Relaxed structures: BPO4

One point defect at a time was put into BPO4: B vacancy; P vacancy. The perfect cell has 30 atoms. Its lattice was held, and the atoms relaxed.

A neutral B vacancy in BPO4 (I-4), 30-atom cell, spin-polarized, relaxed in PBEsol (VASP):
{"group": "I-4", "cell": {"a": 9.805, "c": 6.674}, "sites": [["B", "8g", 0.1042, 0.8015, 0.7504], ["O", "8g", 0.0005, 0.8693, 0.873], ["O", "8g", 0.0354, 0.7002, 0.6254], ["O", "8g", 0.0549, 0.608, 0.1021], ["O", "8g", 0.0942, 0.1768, 0.3648], ["O", "8g", 0.2051, 0.7295, 0.875], ["P", "2a", 0, 0, 0], ["P", "8g", 0.0957, 0.3044, 0.5003]]}
